Relaxed structures: RuO2

In RuO2, one Ru atom in 8 was replaced by Ca, Rh or Er. All runs used one cell of 24 atoms, in which the atoms and the lattice relaxed.

RuO2 (P42/mnm), relaxed in PBEsol:
{"group": "P4_2/mnm", "cell": {"a": 4.466, "c": 3.092}, "sites": [["O", "4g", 0.1939, 0.1939, 0.5], ["Ru", "2a", 0, 0, 0]]}

Ca substituting for Ru in RuO2 (P42/mnm), 1 in 8, relaxed in PBEsol:
{"group": "Immm", "cell": {"a": 6.406, "b": 6.509, "c": 12.334}, "sites": [["Ca", "2a", 0, 0, 0], ["O", "4g", 0, 0.3298, 0], ["O", "4h", 0, 0.3085, 0.5], ["O", "8l", 0, 0.301, 0.2476], ["O", "8m", 0.1924, 0, 0.3756], ["O", "8m", 0.2127, 0, 0.1435], ["Ru", "2c", 0, 0, 0.5], ["Ru", "4i", 0, 0, 0.2509], ["Ru", "4j", 0, 0.5, 0.1257], ["Ru", "4j", 0, 0.5, 0.3714]]}

Ca substituting for Ru in RuO2 (P42/mnm), 1 in 8, relaxed in r2SCAN:
{"group": "Immm", "cell": {"a": 6.415, "b": 6.527, "c": 12.412}, "sites": [["Ca", "2a", 0, 0, 0], ["O", "4g", 0, 0.329, 0], ["O", "4h", 0, 0.3078, 0.5], ["O", "8l", 0, 0.3018, 0.2473], ["O", "8m", 0.1926, 0, 0.3756], ["O", "8m", 0.2132, 0, 0.1436], ["Ru", "2c", 0, 0, 0.5], ["Ru", "4i", 0, 0, 0.2511], ["Ru", "4j", 0, 0.5, 0.1249], ["Ru", "4j", 0, 0.5, 0.3717]]}

Rh substituting for Ru in RuO2 (P42/mnm), 1 in 8, relaxed in PBEsol:
{"group": "Immm", "cell": {"a": 6.314, "b": 6.324, "c": 12.359}, "sites": [["O", "4g", 0, 0.3116, 0], ["O", "4h", 0, 0.3057, 0.5], ["O", "8l", 0, 0.3051, 0.2494], ["O", "8m", 0.1928, 0, 0.3746], ["O", "8m", 0.1968, 0, 0.1267], ["Rh", "2a", 0, 0, 0], ["Ru", "2c", 0, 0, 0.5], ["Ru", "4i", 0, 0, 0.2492], ["Ru", "4j", 0, 0.5, 0.1253], ["Ru", "4j", 0, 0.5, 0.3752]]}

Rh substituting for Ru in RuO2 (P42/mnm), 1 in 8, relaxed in r2SCAN:
{"group": "Immm", "cell": {"a": 6.333, "b": 6.343, "c": 12.418}, "sites": [["O", "4g", 0, 0.3108, 0], ["O", "4h", 0, 0.3046, 0.5], ["O", "8l", 0, 0.3048, 0.2495], ["O", "8m", 0.1938, 0, 0.3746], ["O", "8m", 0.1973, 0, 0.1265], ["Rh", "2a", 0, 0, 0], ["Ru", "2c", 0, 0, 0.5], ["Ru", "4i", 0, 0, 0.2492], ["Ru", "4j", 0, 0.5, 0.1249], ["Ru", "4j", 0, 0.5, 0.3752]]}

Er substituting for Ru in RuO2 (P42/mnm), 1 in 8, spin-polarized, relaxed in PBEsol:
{"group": "Immm", "cell": {"a": 6.425, "b": 6.472, "c": 12.35}, "sites": [["Er", "2a", 0, 0, 0], ["O", "4g", 0, 0.3258, 0], ["O", "4h", 0, 0.3079, 0.5], ["O", "8l", 0, 0.3014, 0.249], ["O", "8m", 0.1933, 0, 0.3758], ["O", "8m", 0.2087, 0, 0.1387], ["Ru", "2c", 0, 0, 0.5], ["Ru", "4i", 0, 0, 0.2516], ["Ru", "4j", 0, 0.5, 0.1271], ["Ru", "4j", 0, 0.5, 0.372]]}
